Relaxed structures: TiSnTaS6

One point defect at a time was put into TiSnTaS6: S vacancy (site 3 of 6); Ti vacancy; Ti interstitial. The perfect cell has 36 atoms. Its lattice was held, and the atoms relaxed.

TiSnTaS6 (P3m1), relaxed in PBE+D3(BJ) (VASP):
{"group": "P3m1", "cell": {"a": 3.458, "c": 17.128}, "sites": [["S", "1b", "1/3", "2/3", 0.2512], ["S", "1b", "1/3", "2/3", 0.5822], ["S", "1b", "1/3", "2/3", 0.9081], ["S", "1c", "2/3", "1/3", 0.0891], ["S", "1c", "2/3", "1/3", 0.4247], ["S", "1c", "2/3", "1/3", 0.7447], ["Sn", "1a", 0, 0, 0.9983], ["Ta", "1a", 0, 0, 0.338], ["Ti", "1a", 0, 0, 0.6637]]}

A neutral S vacancy (site 3 of 6) in TiSnTaS6 (P3m1), 36-atom cell, relaxed in PBE+D3(BJ) (VASP):
{"group": "P3m1", "cell": {"a": 6.916, "c": 17.128}, "sites": [["S", "1a", 0, 0, 0.0894], ["S", "1a", 0, 0, 0.7449], ["S", "1c", "2/3", "1/3", 0.2323], ["S", "1c", "2/3", "1/3", 0.5826], ["S", "1c", "2/3", "1/3", 0.9083], ["S", "3d", 0.0004, 0.5002, 0.7448], ["S", "3d", 0.0007, 0.5003, 0.428], ["S", "3d", 0.0044, 0.5022, 0.088], ["S", "3d", 0.1614, 0.3229, 0.2608], ["S", "3d", 0.1652, 0.3304, 0.907], ["S", "3d", 0.1662, 0.3324, 0.5824], ["Sn", "1b", "1/3", "2/3", 0.995], ["Sn", "3d", 0.3332, 0.1666, 0.9985], ["Ta", "1b", "1/3", "2/3", 0.3394], ["Ta", "3d", 0.3928, 0.1964, 0.3328], ["Ti", "1b", "1/3", "2/3", 0.6635], ["Ti", "3d", 0.3335, 0.1667, 0.6641]]}

A neutral Ti vacancy in TiSnTaS6 (P3m1), 36-atom cell, relaxed in PBE+D3(BJ) (VASP):
{"group": "P3m1", "cell": {"a": 6.916, "c": 17.128}, "sites": [["S", "1b", "1/3", "2/3", 0.2544], ["S", "1b", "1/3", "2/3", 0.5788], ["S", "1b", "1/3", "2/3", 0.9055], ["S", "1c", "2/3", "1/3", 0.0875], ["S", "1c", "2/3", "1/3", 0.4291], ["S", "1c", "2/3", "1/3", 0.7442], ["S", "3d", 0.1666, 0.3333, 0.4281], ["S", "3d", 0.1667, 0.3334, 0.0875], ["S", "3d", 0.1733, 0.3466, 0.7402], ["S", "3d", 0.3332, 0.1666, 0.254], ["S", "3d", 0.3332, 0.1666, 0.906], ["S", "3d", 0.3393, 0.1696, 0.5845], ["Sn", "1a", 0, 0, 0.9963], ["Sn", "3d", 0.5, 0.0001, 0.9962], ["Ta", "1a", 0, 0, 0.3411], ["Ta", "3d", 0.5006, 0.0012, 0.3413], ["Ti", "3d", 0.5001, 0.0002, 0.6621]]}

A neutral Ti interstitial in TiSnTaS6 (P3m1), 36-atom cell, relaxed in PBE+D3(BJ) (VASP):
{"group": "P3m1", "cell": {"a": 6.916, "c": 17.128}, "sites": [["S", "1a", 0, 0, 0.2522], ["S", "1a", 0, 0, 0.5838], ["S", "1a", 0, 0, 0.9058], ["S", "1b", "1/3", "2/3", 0.0859], ["S", "1b", "1/3", "2/3", 0.4249], ["S", "1b", "1/3", "2/3", 0.7439], ["S", "3d", 0.0005, 0.5003, 0.2516], ["S", "3d", 0.0022, 0.5011, 0.5778], ["S", "3d", 0.3223, 0.1612, 0.0953], ["S", "3d", 0.3298, 0.1649, 0.7437], ["S", "3d", 0.3336, 0.1668, 0.4251], ["S", "3d", 0.5052, 0.0103, 0.9097], ["Sn", "1c", "2/3", "1/3", 0.0149], ["Sn", "3d", 0.1627, 0.3255, 0.9997], ["Ta", "1c", "2/3", "1/3", 0.3383], ["Ta", "3d", 0.1668, 0.3336, 0.3386], ["Ti", "1c", "2/3", "1/3", 0.6593], ["Ti", "1c", "2/3", "1/3", 0.8169], ["Ti", "3d", 0.1722, 0.3445, 0.6586]]}
